Relaxed structures: SiI3F

In SiI3F at 4.5 GPa, every Si atom was replaced by Ge or Sn. Each began in the structure of SiI3F, and the atoms and the lattice relaxed at 4.5 GPa within its symmetry.

SnI3F (Pnma), at 4.5 GPa, relaxed in r2SCAN+D3(BJ):
{"group": "Pnma", "cell": {"a": 8.148, "b": 11.415, "c": 6.419}, "sites": [["F", "4c", 0.1289, 0.25, 0.2392], ["I", "4c", 0.1355, 0.75, 0.265], ["I", "8d", 0.1235, 0.5271, 0.7383], ["Sn", "4c", 0.1223, 0.75, 0.8452]]}

SnI3F (Pnma), at 4.5 GPa, relaxed in rVV10:
{"group": "Pnma", "cell": {"a": 8.258, "b": 11.332, "c": 6.396}, "sites": [["F", "4c", 0.1265, 0.25, 0.2512], ["I", "4c", 0.1229, 0.75, 0.2862], ["I", "8d", 0.1232, 0.5188, 0.7445], ["Sn", "4c", 0.1229, 0.75, 0.8517]]}
